Computed properties of YAlB2N4 (R3m)

This crystal was built from GaAlB2N4 (R3m; itself made from BN by substitution) by replacing Ga by Y.

The geometry is from PBEsol (VASP, 520 eV cutoff) under symmetry constraints. Single-point runs followed with SCAN (VASP). Values from the machine-learned potential PET-OMAD-S follow a separate relaxation.

Computing times, on virtual CPUs of a shared server
Method | k-points | One run
PBEsol (VASP) | 11×11×11 | 1.9 min on 1 CPU
SCAN (VASP) | 11×11×11 | 5.5 min on 2 CPUs
PET-OMAD-S | n/a | under 1 s on 1 CPU
One run is the wall time to compute the 8-atom cell from scratch, at fixed geometry with those k-points, plus any analysis of its bands, orbitals and charges, which differs between methods.

A machine-learned potential finds that this structure, once disturbed, distorts and gains at least 511 meV per atom.

{"space_group": "R3m (No. 160, hexagonal axes)", "abc_angstrom": [2.942, 2.942, 30.381], "angles": [90, 90, 120], "sites": [["B", "3a", 0, 0, 0.007], ["B", "3a", 0, 0, 0.7411], ["N", "3a", 0, 0, 0.3239], ["N", "3a", 0, 0, 0.5713], ["N", "3a", 0, 0, 0.7906], ["N", "3a", 0, 0, 0.0574], ["Al", "3a", 0, 0, 0.2615], ["Y", "3a", 0, 0, 0.4972]]}

Y has 4 N at 2.09 to 2.25 Å; Al has 4 N at 1.84 to 1.90 Å; B has 4 N at 1.51 to 1.78 Å.

Property | Method and value
Band gap (eV) | PBEsol gives 1.53, SCAN gives 1.83
Formation energy (eV/atom) | PBEsol gives −0.729, PET-OMAD-S gives −0.739
Volume per atom (Å³) | PBEsol gives 9.49, PET-OMAD-S gives 9.46
Harmonic-mean electron mass (m_e) | PBEsol gives 1.636
Harmonic-mean hole mass (m_e) | PBEsol gives 0.72
Mean electronic permittivity | PBEsol gives 7.66

In PBEsol the gap is indirect; the valence edge is mainly N p; the conduction edge is mainly Y d and N p.

At 0 K, PBEsol finds it unstable, with imaginary vibration at the zone centre (down to 64i cm⁻¹).